Relaxed structures: RbPbI3

In RbPbI3 at 2 GPa, every I atom was replaced by F, Cl or Br. Each began in the structure of RbPbI3, and the atoms and the lattice relaxed at 2 GPa within its symmetry.

RbPbI3 (Pm-3m), at 2 GPa, relaxed in LDA (GPAW):
{"group": "Pm-3m", "cell": {"a": 5.958}, "sites": [["I", "3d", 0, 0, 0.5], ["Pb", "1a", 0, 0, 0], ["Rb", "1b", 0.5, 0.5, 0.5]]}

RbPbF3 (Pm-3m), at 2 GPa, relaxed in LDA (GPAW):
{"group": "Pm-3m", "cell": {"a": 4.635}, "sites": [["F", "3d", 0, 0, 0.5], ["Pb", "1a", 0, 0, 0], ["Rb", "1b", 0.5, 0.5, 0.5]]}

RbPbCl3 (Pm-3m), at 2 GPa, relaxed in LDA (GPAW):
{"group": "Pm-3m", "cell": {"a": 5.388}, "sites": [["Cl", "3d", 0, 0, 0.5], ["Pb", "1a", 0, 0, 0], ["Rb", "1b", 0.5, 0.5, 0.5]]}

RbPbBr3 (Pm-3m), at 2 GPa, relaxed in LDA (GPAW):
{"group": "Pm-3m", "cell": {"a": 5.621}, "sites": [["Br", "3d", 0, 0, 0.5], ["Pb", "1a", 0, 0, 0], ["Rb", "1b", 0.5, 0.5, 0.5]]}
